Relaxed structures: TaN

Hydrostatic pressure was applied to TaN. The atoms and the lattice relaxed at each pressure.

TaN (P-6m2), at 3 GPa, relaxed in r2SCAN (our DFT code):
{"group": "P-6m2", "cell": {"a": 2.928, "c": 2.878}, "sites": [["N", "1e", "2/3", "1/3", 0], ["Ta", "1b", 0, 0, 0.5]]}

TaN (P-6m2), at 3 GPa, relaxed in PBE (VASP):
{"group": "P-6m2", "cell": {"a": 2.942, "c": 2.892}, "sites": [["N", "1e", "2/3", "1/3", 0], ["Ta", "1b", 0, 0, 0.5]]}

TaN (P-6m2), at 3 GPa, relaxed in MS2 (VASP):
{"group": "P-6m2", "cell": {"a": 2.919, "c": 2.874}, "sites": [["N", "1e", "2/3", "1/3", 0], ["Ta", "1b", 0, 0, 0.5]]}

TaN (P-6m2), at 6 GPa, relaxed in r2SCAN (our DFT code):
{"group": "P-6m2", "cell": {"a": 2.919, "c": 2.871}, "sites": [["N", "1e", "2/3", "1/3", 0], ["Ta", "1b", 0, 0, 0.5]]}

TaN (P-6m2), at 6 GPa, relaxed in PBE (VASP):
{"group": "P-6m2", "cell": {"a": 2.934, "c": 2.885}, "sites": [["N", "1e", "2/3", "1/3", 0], ["Ta", "1b", 0, 0, 0.5]]}

TaN (P-6m2), at 6 GPa, relaxed in MS2 (VASP):
{"group": "P-6m2", "cell": {"a": 2.911, "c": 2.867}, "sites": [["N", "1e", "2/3", "1/3", 0], ["Ta", "1b", 0, 0, 0.5]]}

TaN (P-6m2), at 12 GPa, relaxed in r2SCAN (our DFT code):
{"group": "P-6m2", "cell": {"a": 2.904, "c": 2.858}, "sites": [["N", "1e", "2/3", "1/3", 0], ["Ta", "1b", 0, 0, 0.5]]}

TaN (P-6m2), at 12 GPa, relaxed in PBE (VASP):
{"group": "P-6m2", "cell": {"a": 2.917, "c": 2.872}, "sites": [["N", "1e", "2/3", "1/3", 0], ["Ta", "1b", 0, 0, 0.5]]}

TaN (P-6m2), at 12 GPa, relaxed in MS2 (VASP):
{"group": "P-6m2", "cell": {"a": 2.895, "c": 2.855}, "sites": [["N", "1e", "2/3", "1/3", 0], ["Ta", "1b", 0, 0, 0.5]]}
